Relaxed structures: PtPdNi6

In PtPdNi6, one Pd atom in 4 was replaced by Mn, Co or In. All runs used one cell of 32 atoms, in which the atoms and the lattice relaxed.

PtPdNi6 (P4/mmm), spin-polarized, relaxed in r2SCAN:
{"group": "P4/mmm", "cell": {"a": 3.617, "c": 7.227}, "sites": [["Ni", "1a", 0, 0, 0], ["Ni", "1b", 0, 0, 0.5], ["Ni", "4i", 0, 0.5, 0.2501], ["Pd", "1c", 0.5, 0.5, 0], ["Pt", "1d", 0.5, 0.5, 0.5]]}

Mn substituting for Pd in PtPdNi6 (P4/mmm), 1 in 4, spin-polarized, relaxed in r2SCAN:
{"group": "I4/mmm", "cell": {"a": 7.231, "c": 14.433}, "sites": [["Mn", "2b", 0, 0, 0.5], ["Ni", "8f", 0.25, 0.25, 0.25], ["Ni", "8h", 0.2476, 0.2476, 0.5], ["Ni", "16n", 0, 0.2473, 0.3762], ["Ni", "16n", 0, 0.2504, 0.1253], ["Pd", "2a", 0, 0, 0], ["Pd", "4c", 0, 0.5, 0], ["Pt", "4d", 0, 0.5, 0.25], ["Pt", "4e", 0, 0, 0.2502]]}

Mn substituting for Pd in PtPdNi6 (P4/mmm), 1 in 4, spin-polarized, relaxed in PBEsol:
{"group": "I4/mmm", "cell": {"a": 7.177, "c": 14.314}, "sites": [["Mn", "2a", 0, 0, 0], ["Ni", "8f", 0.25, 0.25, 0.25], ["Ni", "8h", 0.2461, 0.2461, 0], ["Ni", "16n", 0, 0.2462, 0.1235], ["Ni", "16n", 0, 0.251, 0.3752], ["Pd", "2b", 0, 0, 0.5], ["Pd", "4c", 0, 0.5, 0], ["Pt", "4d", 0, 0.5, 0.25], ["Pt", "4e", 0, 0, 0.2506]]}

Co substituting for Pd in PtPdNi6 (P4/mmm), 1 in 4, spin-polarized, relaxed in r2SCAN:
{"group": "I4/mmm", "cell": {"a": 7.213, "c": 14.403}, "sites": [["Co", "2b", 0, 0, 0.5], ["Ni", "8f", 0.25, 0.25, 0.25], ["Ni", "8h", 0.2453, 0.2453, 0.5], ["Ni", "16n", 0, 0.245, 0.3771], ["Ni", "16n", 0, 0.251, 0.1249], ["Pd", "2a", 0, 0, 0], ["Pd", "4c", 0, 0.5, 0], ["Pt", "4d", 0, 0.5, 0.25], ["Pt", "4e", 0, 0, 0.2494]]}

Co substituting for Pd in PtPdNi6 (P4/mmm), 1 in 4, spin-polarized, relaxed in PBEsol:
{"group": "I4/mmm", "cell": {"a": 7.165, "c": 14.297}, "sites": [["Co", "2b", 0, 0, 0.5], ["Ni", "8f", 0.25, 0.25, 0.25], ["Ni", "8h", 0.2444, 0.2444, 0.5], ["Ni", "16n", 0, 0.2445, 0.3773], ["Ni", "16n", 0, 0.251, 0.1245], ["Pd", "2a", 0, 0, 0], ["Pd", "4c", 0, 0.5, 0], ["Pt", "4d", 0, 0.5, 0.25], ["Pt", "4e", 0, 0, 0.2491]]}

In substituting for Pd in PtPdNi6 (P4/mmm), 1 in 4, spin-polarized, relaxed in r2SCAN:
{"group": "I4/mmm", "cell": {"a": 7.259, "c": 14.523}, "sites": [["In", "2b", 0, 0, 0.5], ["Ni", "8f", 0.25, 0.25, 0.25], ["Ni", "8h", 0.2462, 0.2462, 0], ["Ni", "16n", 0, 0.2498, 0.1257], ["Ni", "16n", 0, 0.2528, 0.3735], ["Pd", "2a", 0, 0, 0], ["Pd", "4c", 0, 0.5, 0], ["Pt", "4d", 0, 0.5, 0.25], ["Pt", "4e", 0, 0, 0.2504]]}

In substituting for Pd in PtPdNi6 (P4/mmm), 1 in 4, spin-polarized, relaxed in PBEsol:
{"group": "I4/mmm", "cell": {"a": 7.212, "c": 14.413}, "sites": [["In", "2b", 0, 0, 0.5], ["Ni", "8f", 0.25, 0.25, 0.25], ["Ni", "8h", 0.2464, 0.2464, 0], ["Ni", "16n", 0, 0.2497, 0.1256], ["Ni", "16n", 0, 0.2529, 0.3734], ["Pd", "2a", 0, 0, 0], ["Pd", "4c", 0, 0.5, 0], ["Pt", "4d", 0, 0.5, 0.25], ["Pt", "4e", 0, 0, 0.2504]]}
